Relaxed structures: NaAlSe2

One point defect at a time was put into NaAlSe2: Al-on-Na antisite; Se vacancy. The perfect cell has 32 atoms. Its lattice was held, and the atoms relaxed.

NaAlSe2 (I-42d), relaxed in r2SCAN+D3(BJ)-ATM (our DFT code):
{"group": "I-42d", "cell": {"a": 6.598, "c": 9.411}, "sites": [["Al", "4b", 0, 0, 0.5], ["Na", "4a", 0, 0, 0], ["Se", "8d", 0.1902, 0.25, 0.625]]}

NaAlSe2 (I-42d), relaxed in r2SCAN-L (VASP):
{"group": "I-42d", "cell": {"a": 6.589, "c": 9.482}, "sites": [["Al", "4b", 0, 0, 0.5], ["Na", "4a", 0, 0, 0], ["Se", "8d", 0.1902, 0.25, 0.625]]}

A neutral Al-on-Na antisite in NaAlSe2 (I-42d), 32-atom cell, relaxed in HSE06 (our DFT code):
{"group": "I-4", "cell": {"a": 9.295, "c": 19.593}, "sites": [["Al", "2c", 0, 0.5, 0.25], ["Al", "4e", 0, 0, 0.2507], ["Al", "4f", 0, 0.5, 0.001], ["Al", "8g", 0.2481, 0.2502, 0.8757], ["Na", "2a", 0, 0, 0], ["Na", "2b", 0, 0, 0.5], ["Na", "2d", 0, 0.5, 0.75], ["Na", "8g", 0.2492, 0.7497, 0.8753], ["Se", "8g", 0.0309, 0.7196, 0.0629], ["Se", "8g", 0.0312, 0.2187, 0.8119], ["Se", "8g", 0.0313, 0.718, 0.5618], ["Se", "8g", 0.0317, 0.2155, 0.3148]]}

A neutral Al-on-Na antisite in NaAlSe2 (I-42d), 32-atom cell, relaxed in PBEsol (our DFT code):
{"group": "I-4", "cell": {"a": 9.384, "c": 18.739}, "sites": [["Al", "2c", 0, 0.5, 0.25], ["Al", "4e", 0, 0, 0.251], ["Al", "4f", 0, 0.5, 0.0005], ["Al", "8g", 0.2484, 0.2495, 0.8755], ["Na", "2a", 0, 0, 0], ["Na", "2b", 0, 0, 0.5], ["Na", "2d", 0, 0.5, 0.75], ["Na", "8g", 0.2498, 0.25, 0.1261], ["Se", "8g", 0.0292, 0.7205, 0.0627], ["Se", "8g", 0.03, 0.7197, 0.5624], ["Se", "8g", 0.0301, 0.2198, 0.8118], ["Se", "8g", 0.0313, 0.2203, 0.313]]}

A neutral Al-on-Na antisite in NaAlSe2 (I-42d), 32-atom cell, relaxed in r2SCAN (our DFT code):
{"group": "I-4", "cell": {"a": 9.331, "c": 19.234}, "sites": [["Al", "2c", 0, 0.5, 0.25], ["Al", "4e", 0, 0, 0.2509], ["Al", "4f", 0, 0.5, 0.0009], ["Al", "8g", 0.248, 0.2501, 0.8757], ["Na", "2a", 0, 0, 0], ["Na", "2b", 0, 0, 0.5], ["Na", "2d", 0, 0.5, 0.75], ["Na", "8g", 0.2489, 0.75, 0.8754], ["Se", "8g", 0.0305, 0.7202, 0.0626], ["Se", "8g", 0.0308, 0.7185, 0.5619], ["Se", "8g", 0.0308, 0.2191, 0.8118], ["Se", "8g", 0.031, 0.2162, 0.3151]]}

A neutral Al-on-Na antisite in NaAlSe2 (I-42d), 32-atom cell, relaxed in LDA (CP2K):
{"group": "I-4", "cell": {"a": 9.246, "c": 18.697}, "sites": [["Al", "2c", 0, 0.5, 0.25], ["Al", "4e", 0, 0, 0.2517], ["Al", "4f", 0, 0.5, 0.0007], ["Al", "8g", 0.2483, 0.2491, 0.8752], ["Na", "2a", 0, 0, 0], ["Na", "2b", 0, 0, 0.5], ["Na", "2d", 0, 0.5, 0.75], ["Na", "8g", 0.2483, 0.7486, 0.8763], ["Se", "8g", 0.0279, 0.7225, 0.0625], ["Se", "8g", 0.0283, 0.2211, 0.8116], ["Se", "8g", 0.0285, 0.2218, 0.3139], ["Se", "8g", 0.0297, 0.7213, 0.562]]}

A neutral Se vacancy in NaAlSe2 (I-42d), 32-atom cell, relaxed in HSE06 (our DFT code):
{"group": "C2", "cell": {"a": 13.145, "b": 13.145, "c": 11.797, "beta": 123.86}, "sites": [["Al", "4c", 0.0451, 0.3095, 0.9168], ["Al", "4c", 0.0631, 0.8143, 0.8716], ["Al", "4c", 0.0637, 0.0658, 0.3752], ["Al", "4c", 0.0678, 0.5595, 0.3679], ["Na", "4c", 0.1761, 0.8086, 0.5957], ["Na", "4c", 0.1799, 0.5582, 0.0859], ["Na", "4c", 0.1887, 0.3085, 0.6926], ["Na", "4c", 0.1988, 0.0612, 0.1416], ["Se", "2a", 0, 0.907, 0], ["Se", "2b", 0, 0.1613, 0.5], ["Se", "2b", 0, 0.6407, 0.5], ["Se", "4c", 0.0857, 0.4481, 0.8049], ["Se", "4c", 0.0932, 0.9378, 0.7427], ["Se", "4c", 0.0979, 0.6897, 0.2461], ["Se", "4c", 0.0983, 0.1886, 0.2492], ["Se", "4c", 0.2438, 0.2259, 0.0056], ["Se", "4c", 0.2488, 0.966, 0.4836]]}

A neutral Se vacancy in NaAlSe2 (I-42d), 32-atom cell, relaxed in PBEsol (our DFT code):
{"group": "C2", "cell": {"a": 13.271, "b": 13.271, "c": 11.481, "beta": 125.31}, "sites": [["Al", "4c", 0.047, 0.3106, 0.9196], ["Al", "4c", 0.0628, 0.8137, 0.8713], ["Al", "4c", 0.0646, 0.0652, 0.3755], ["Al", "4c", 0.0669, 0.5595, 0.3674], ["Na", "4c", 0.1684, 0.8083, 0.5737], ["Na", "4c", 0.1844, 0.5578, 0.094], ["Na", "4c", 0.1905, 0.3068, 0.7041], ["Na", "4c", 0.2058, 0.0624, 0.1571], ["Se", "2a", 0, 0.9086, 0], ["Se", "2b", 0, 0.1608, 0.5], ["Se", "2b", 0, 0.6414, 0.5], ["Se", "4c", 0.0898, 0.9341, 0.7349], ["Se", "4c", 0.0907, 0.4502, 0.8126], ["Se", "4c", 0.1003, 0.1916, 0.2535], ["Se", "4c", 0.1018, 0.6912, 0.2513], ["Se", "4c", 0.2435, 0.224, 0.0044], ["Se", "4c", 0.2496, 0.9653, 0.4759]]}

A neutral Se vacancy in NaAlSe2 (I-42d), 32-atom cell, relaxed in r2SCAN (our DFT code):
{"group": "C2", "cell": {"a": 13.197, "b": 13.197, "c": 11.663, "beta": 124.45}, "sites": [["Al", "4c", 0.0457, 0.3101, 0.9172], ["Al", "4c", 0.0632, 0.8141, 0.8717], ["Al", "4c", 0.0639, 0.0657, 0.3752], ["Al", "4c", 0.0675, 0.5596, 0.368], ["Na", "4c", 0.1723, 0.8088, 0.5851], ["Na", "4c", 0.1804, 0.5572, 0.0874], ["Na", "4c", 0.1901, 0.3071, 0.6983], ["Na", "4c", 0.2029, 0.0618, 0.15], ["Se", "2a", 0, 0.908, 0], ["Se", "2b", 0, 0.1613, 0.5], ["Se", "2b", 0, 0.6411, 0.5], ["Se", "4c", 0.0874, 0.449, 0.8069], ["Se", "4c", 0.092, 0.9362, 0.7395], ["Se", "4c", 0.0993, 0.6902, 0.2481], ["Se", "4c", 0.0996, 0.1904, 0.2518], ["Se", "4c", 0.2436, 0.2247, 0.0048], ["Se", "4c", 0.2493, 0.966, 0.4803]]}

A neutral Se vacancy in NaAlSe2 (I-42d), 32-atom cell, relaxed in r2SCAN+D3(BJ)-ATM (our DFT code):
{"group": "C2", "cell": {"a": 13.197, "b": 13.197, "c": 11.494, "beta": 125.03}, "sites": [["Al", "4c", 0.0463, 0.3106, 0.918], ["Al", "4c", 0.0636, 0.8136, 0.8719], ["Al", "4c", 0.064, 0.0657, 0.375], ["Al", "4c", 0.0673, 0.5594, 0.3681], ["Na", "4c", 0.1696, 0.8092, 0.5796], ["Na", "4c", 0.1806, 0.5573, 0.09], ["Na", "4c", 0.1913, 0.3083, 0.6989], ["Na", "4c", 0.2046, 0.0618, 0.1539], ["Se", "2a", 0, 0.9088, 0], ["Se", "2b", 0, 0.1618, 0.5], ["Se", "2b", 0, 0.6419, 0.5], ["Se", "4c", 0.0896, 0.4492, 0.8088], ["Se", "4c", 0.0917, 0.9352, 0.7375], ["Se", "4c", 0.1004, 0.6899, 0.2489], ["Se", "4c", 0.1012, 0.1914, 0.2534], ["Se", "4c", 0.2432, 0.2234, 0.0041], ["Se", "4c", 0.2493, 0.965, 0.4775]]}

A neutral Se vacancy in NaAlSe2 (I-42d), 32-atom cell, relaxed in LDA (CP2K):
{"group": "C2", "cell": {"a": 13.076, "b": 13.076, "c": 11.408, "beta": 124.97}, "sites": [["Al", "4c", 0.0464, 0.3107, 0.9189], ["Al", "4c", 0.0633, 0.8133, 0.8718], ["Al", "4c", 0.0643, 0.0653, 0.375], ["Al", "4c", 0.0675, 0.559, 0.3682], ["Na", "4c", 0.1696, 0.81, 0.5774], ["Na", "4c", 0.1819, 0.5576, 0.0923], ["Na", "4c", 0.1896, 0.3076, 0.701], ["Na", "4c", 0.2052, 0.0622, 0.1563], ["Se", "2a", 0, 0.9101, 0], ["Se", "2b", 0, 0.1625, 0.5], ["Se", "2b", 0, 0.6433, 0.5], ["Se", "4c", 0.0917, 0.4503, 0.8118], ["Se", "4c", 0.0923, 0.9343, 0.7361], ["Se", "4c", 0.1026, 0.1922, 0.2543], ["Se", "4c", 0.103, 0.6903, 0.2504], ["Se", "4c", 0.2428, 0.2222, 0.0034], ["Se", "4c", 0.2494, 0.9632, 0.4742]]}
